Crystal record: La2CuZn (R3m)

This crystal was modelled from Ba2CuZn (R3m) by replacing Ba by La.

Method
rVV10: plane-wave DFT, gave the structure
HSE06+D3(BJ): hybrid DFT, relaxed for itself
r2SCAN+D3(BJ): meta-GGA DFT, relaxed for itself

Computing times, on virtual CPUs of a shared AMD EPYC server
Method | k-points | One run
rVV10 | 9×9×9 | 33 s on 1 CPU
r2SCAN+D3(BJ) | 9×9×9 | 36 s on 1 CPU
HSE06+D3(BJ) | 7×7×7 | 74 s on 2 CPUs
One run is the wall time to compute the 4-atom cell from scratch, at fixed geometry with those k-points, plus any analysis of its bands, orbitals and charges, which differs between methods.

The cell's proportions changed by 39% as it relaxed. HSE06+D3(BJ): In tests on layered crystals, this functional made a layer's own lattice about 1% too small, and put the layers about 3% too close. HSE06+D3(BJ) tends to make a metal's bands too wide and its moments too large, so a GGA is often nearer to measurement. The density of states is a broadened average over interpolated bands, and can be 20% or more from the value at the Fermi level itself. The geometry comes from the rVV10 functional, which tends to make lattice constants too large, by up to about 3%.

Structure
data_La2CuZn
_symmetry_space_group_name_H-M 'R3m'
_symmetry_Int_Tables_number 160
_cell_length_a 4.517
_cell_length_b 4.517
_cell_length_c 18.08
_cell_angle_alpha 90
_cell_angle_beta 90
_cell_angle_gamma 120
loop_
_atom_site_label
_atom_site_fract_x
_atom_site_fract_y
_atom_site_fract_z
Cu1 0 0 0.4138
Zn1 0 0 0.7557
La1 0 0 0.9903
La2 0 0 0.1806

Stability
At 0 K, rVV10 finds no imaginary vibration at the zone centre.

Properties
Formation energy (eV/atom): rVV10 gives −0.184, HSE06+D3(BJ) gives −0.157, r2SCAN+D3(BJ) gives −0.176
Volume per atom (Å³): rVV10 gives 26.63, HSE06+D3(BJ) gives 22.66, r2SCAN+D3(BJ) gives 24.45
Bulk modulus (GPa): rVV10 gives 30, r2SCAN+D3(BJ) gives 29
Density of states at E_F (states/eV per atom): rVV10 gives 1.10, HSE06+D3(BJ) gives 0.75, r2SCAN+D3(BJ) gives 0.88
Shear modulus (GPa): rVV10 gives 19, r2SCAN+D3(BJ) gives 24
Debye temperature from elasticity (K): rVV10 gives 192, r2SCAN+D3(BJ) gives 210

It has no band gap in rVV10, and the states at the Fermi level are mainly La d. It has none in HSE06+D3(BJ) either.